PbPt2O3 (Cmmm)

This crystal was derived from PbPd2O3 (Cmmm; itself made from SrCu2O3 by substitution) by replacing Pd by Pt.

How was it computed?
r2SCAN: meta-GGA DFT (VASP), gave the structure
PBEsol: plane-wave DFT (VASP), relaxed for itself
MACE-MPA-0: machine-learned potential, relaxed for itself
SCAN: meta-GGA DFT (VASP), at the r2SCAN geometry

Computing times, on virtual CPUs of a shared Intel Xeon server
Method | k-points | One run
r2SCAN (VASP) | 10×10×11 | not given
r2SCAN (GPAW) | 10×10×11 | 15 min on 8 CPUs
PBEsol (VASP) | 10×10×11 | not given
SCAN (VASP) | 10×10×11 | not given
MACE-MPA-0 | n/a | under 1 s on 1 CPU
One run is the wall time to compute the 6-atom cell from scratch, at fixed geometry with those k-points, plus any analysis of its bands, orbitals and charges, which differs between methods.

A machine-learned potential finds that this structure, once disturbed, distorts and gains at least 157 meV per atom. The density of states is a broadened average over interpolated bands, and can be 20% or more from the value at the Fermi level itself.

Where are the atoms?
The crystal is orthorhombic (Cmmm). Its primitive cell in extended XYZ format, in Å:
6
Lattice="2.0023 -6.4061 0 2.0023 6.4061 0 0 0 3.6117" pbc="T T T"
O 2.002 4.068 0
O 2.002 -4.068 0
O 2.002 0 0
Pt 2.002 -2.045 0
Pt 2.002 2.045 0
Pb 0 0 1.806

What does the calculation predict?
Property | Method and value
Formation energy (eV/atom) | r2SCAN gives −0.431, PBEsol gives −0.335
Volume per atom (Å³) | r2SCAN gives 15.44, PBEsol gives 15.10, MACE-MPA-0 gives 16.01
Bulk modulus (GPa) | MACE-MPA-0 gives 90
Density of states at E_F (states/eV per atom) | r2SCAN gives 0.36, PBEsol gives 0.48, SCAN gives 0.29

It has no band gap in r2SCAN, and the states at the Fermi level are mainly Pt d and O p.

What is known of its stability?
At 0 K, MACE-MPA-0 finds it unstable, with imaginary vibration at the zone centre (down to 286i cm⁻¹).